Monoclinic Mg5BeS3Te3 from first principles

This crystal was built from Cd5ZnS3Te3 (Cm; itself made from CdS by substitution) by replacing Zn by Be, then replacing Cd by Mg.

How was it computed?
VASP relaxed the cell in r2SCAN, with PBE PAW potentials (Be, Mg, S, Te), a 450 eV cutoff, Gaussian smearing of 0.02 eV. That geometry also served for the hybrid HSE06 (VASP).

Computing times, on virtual CPUs of a shared Intel Xeon server
Method | k-points | One run
r2SCAN (VASP) | 6×6×3 | not given
rSCAN (GPAW) | 6×6×3 | 25 min on 8 CPUs
r2SCAN50 (VASP) | 3×3×2 | not given
HSE06 (VASP) | 3×3×2 | not given
One run is the wall time to compute the 12-atom cell from scratch, at fixed geometry with those k-points, plus any analysis of its bands, orbitals and charges, which differs between methods.

Spin-orbit coupling is left out of the properties listed below, though the crystal holds Te. The formation energy's elemental references include the S8 molecule. Optical values are for the mean permittivity over polarisations, from direct transitions, broadened by 0.1 eV or more, and lack excitons, local fields and phonons. They have a k-mesh of their own (8×8×4), which can leave them a few per cent off. For HSE06 they come from the transitions of r2SCAN, all moved by the difference between the direct gaps, which can jump by a few tenths of an eV where that gap changes its k-point or its bands. The onset of absorption is not the band gap. In tests on known crystals, it was typically 23% too low in PBEsol and 8% too low in r2SCAN, but 9% too high with the hybrid HSE06.

Where are the atoms?
The crystal is monoclinic (Cm). Its primitive cell in POSCAR format:
Mg5BeS3Te3
1.0
1.0906 -4.0765 0
7.0758 4.0771 0.0774
-2.3865 -0.6385 9.2656
S Be Mg Te
3 1 5 3
Direct
0.99 0.9801 0.3663
0.9424 0.8848 0.7211
0.5883 0.1767 0.0806
0.0357 0.0714 0.5937
0.409 0.8181 0.2895
0.1005 0.2009 0.2235
0.7866 0.5732 0.5882
0.7093 0.4185 0.9613
0.4669 0.9339 0.8608
0.266 0.532 0.404
0.6259 0.2517 0.6681
0.3254 0.6508 0.9969

What does the calculation predict?
Property | r2SCAN | HSE06
Band gap (eV) | 2.82 | 3.08
Formation energy (eV/atom) | −1.216 | n/a
Volume per atom (Å³) | 25.77 | n/a
Onset of strong absorption (10 per μm), in eV | 3.99 | 4.23

In r2SCAN the gap is indirect; the valence edge is mainly Te p; the conduction edge is mainly S s, Mg s and Te s. r2SCAN50 typically makes a semiconductor's gap 2.2 eV too wide. The hybrid r2SCAN50 in the program VASP disagrees on the band gap, giving 5.39 eV. AK13 in the program VASP disagrees on the band gap, giving 4.00 eV.

What is known of its stability?
At 0 K, the machine-learned potential PET-OMat-S+D3(BJ) finds no imaginary vibration in a supercell of 24 atoms.